Crystal record: Sr2Hg2As3 (C2/m)

This crystal was built from Sr2Zn2As3 (C2/m) by replacing Zn by Hg.

How was it computed?
The geometry is from r2SCAN (VASP, 450 eV cutoff) under symmetry constraints. Values from PBEsol (VASP) and the machine-learned potential SevenNet-l3i5 follow a separate relaxation.

Computing times, on virtual CPUs of a shared Intel Xeon server
Method | k-points | One run
r2SCAN (VASP) | 7×7×7 | not given
r2SCAN (GPAW) | 7×7×7 | 42 min on 8 CPUs
PBEsol (VASP) | 7×7×7 | not given
SevenNet-l3i5 | n/a | under 1 s on 1 CPU
One run is the wall time to compute the 14-atom cell from scratch, at fixed geometry with those k-points, plus any analysis of its bands, orbitals and charges, which differs between methods.

The density of states is a broadened average over interpolated bands, and can be 20% or more from the value at the Fermi level itself.

Where are the atoms?
{"space_group": "C2/m (No. 12)", "abc_angstrom": [16.79, 4.513, 12.427], "angles": [90, 127.22, 90], "sites": [["Hg", "4i", 0.1145, 0, 0.1731], ["Hg", "4i", 0.4543, 0, 0.183], ["As", "4i", 0.8758, 0, 0.0327], ["As", "4i", 0.6624, 0, 0.3186], ["As", "4i", 0.4209, 0, 0.3831], ["Sr", "4i", 0.0993, 0, 0.4434], ["Sr", "4i", 0.7692, 0, 0.1669]]}

What is known of its stability?
At 0 K, SevenNet-l3i5 finds no imaginary vibration in a supercell of 56 atoms.

What does the calculation predict?
Property | r2SCAN | PBEsol | SevenNet-l3i5
Formation energy (eV/atom) | −0.771 | −0.664 | −0.656
Volume per atom (Å³) | 26.78 | 25.81 | 27.37
Bulk modulus (GPa) | n/a | n/a | 40
Density of states within 0.4 eV of E_F (states/eV per atom) | 0.06 | 0.08 | n/a

It has no band gap in r2SCAN, and the states at the Fermi level are mainly As p.